Relaxed structures: Hf2Ti3N5

In Hf2Ti3N5, every Ti atom was replaced by Si, V, Cr or Zr. Each began in the structure of Hf2Ti3N5, and the atoms and the lattice relaxed within its symmetry.

Hf2Zr3N5 (I4/mmm), held on the lattice of Hf2Ti3N5, relaxed in PBEsol:
{"group": "I4/mmm", "cell": {"a": 3.077, "c": 21.678}, "sites": [["Hf", "4e", 0, 0, 0.1997], ["N", "2b", 0, 0, 0.5], ["N", "4e", 0, 0, 0.1007], ["N", "4e", 0, 0, 0.299], ["Zr", "2a", 0, 0, 0], ["Zr", "4e", 0, 0, 0.3999]]}
